Trigonal Hf3TaSe8 from first principles

This crystal was built from ZrSe2 (R-3m) by replacing 75% of the Zr by Hf in an ordered pattern, then replacing Zr by Ta.

Method
The geometry is from r2SCAN+D3(BJ) (VASP, 450 eV cutoff) under symmetry constraints. Values from rev-vdW-DF2 (VASP) follow a separate relaxation.

Computing times, on virtual CPUs of a shared Intel Xeon server
Method | k-points | One run
r2SCAN+D3(BJ) (VASP) | 5×5×5 | 3.7 min on 2 CPUs
rev-vdW-DF2 (VASP) | 5×5×5 | 3.5 min on 2 CPUs
r2SCAN (VASP) | 5×5×5 | 8.8 min on 1 CPU
HSE06+D3(BJ) (VASP) | 6×6×6 | 39 min on 16 CPUs
One run is the wall time to compute the 12-atom cell from scratch, at fixed geometry with those k-points, plus any analysis of its bands, orbitals and charges, which differs between methods. HSE06+D3(BJ) (VASP) takes its exact exchange from every second k-point along each axis.

Optical values are for the mean permittivity over polarisations, from direct transitions, broadened by 0.1 eV or more, and lack excitons, local fields and phonons. They have a k-mesh of their own (8×8×8), which can leave them a few per cent off. Free electrons have Gaussian fillings of 0.2 eV here, and an assumed damping of 0.1 eV. In tests on known metals, the reflectance of orange or red light was typically 5 points off, but up to 30 in coloured ones such as copper and gold. In tests on known crystals, the index and extinction at 193 nm were typically 0.1 off, and at times 0.6.

Structure
data_Hf3TaSe8
_symmetry_space_group_name_H-M 'R-3m'
_symmetry_Int_Tables_number 166
_cell_length_a 7.348
_cell_length_b 7.348
_cell_length_c 19.053
_cell_angle_alpha 90
_cell_angle_beta 90
_cell_angle_gamma 120
loop_
_atom_site_label
_atom_site_fract_x
_atom_site_fract_y
_atom_site_fract_z
Se1 0.1632 0.3265 0.0827
Se2 0 0 0.2501
Hf1 0 0.5 0
Ta1 0 0 0

Properties
Property | Method and value
Formation energy (eV/atom) | r2SCAN+D3(BJ) gives −1.368, rev-vdW-DF2 gives −1.180
Volume per atom (Å³) | r2SCAN+D3(BJ) gives 24.75, rev-vdW-DF2 gives 24.60
Reflectance at 589 nm (%) | r2SCAN+D3(BJ) gives 39.3, rev-vdW-DF2 gives 41.0
Refractive index at 589 nm | r2SCAN+D3(BJ) gives 3.19, rev-vdW-DF2 gives 2.50
Extinction coefficient at 193 nm | r2SCAN+D3(BJ) gives 1.99, rev-vdW-DF2 gives 2.16

It has no band gap in r2SCAN+D3(BJ), and the states at the Fermi level are mainly Ta d and Hf d. It has none in HSE06+D3(BJ) either.